Relaxed structures: GaPO4

In GaPO4, every P atom was replaced by Sb or Bi. Each began in the structure of GaPO4, and the atoms and the lattice relaxed within its symmetry.

GaPO4 (P3121), relaxed in PBE+D3(BJ) (CP2K):
{"group": "P3_121", "cell": {"a": 4.882, "c": 11.158}, "sites": [["Ga", "3a", 0, 0.4523, "2/3"], ["O", "6c", 0.0746, 0.6719, 0.2768], ["O", "6c", 0.1223, 0.719, 0.799], ["P", "3b", 0, 0.4516, "1/6"]]}

GaSbO4 (P3121), relaxed in PBE+D3(BJ) (CP2K):
{"group": "P3_121", "cell": {"a": 5.12, "c": 12.123}, "sites": [["Ga", "3a", 0, 0.437, "2/3"], ["O", "6c", 0.0463, 0.6707, 0.792], ["O", "6c", 0.0593, 0.6789, 0.2963], ["Sb", "3b", 0, 0.4352, "1/6"]]}

GaBiO4 (P3121), relaxed in PBE+D3(BJ) (CP2K):
{"group": "P3_121", "cell": {"a": 5.121, "c": 12.425}, "sites": [["Bi", "3b", 0, 0.4282, "1/6"], ["Ga", "3a", 0, 0.4298, "2/3"], ["O", "6c", 0.0138, 0.6479, 0.7903], ["O", "6c", 0.0461, 0.6775, 0.3034]]}
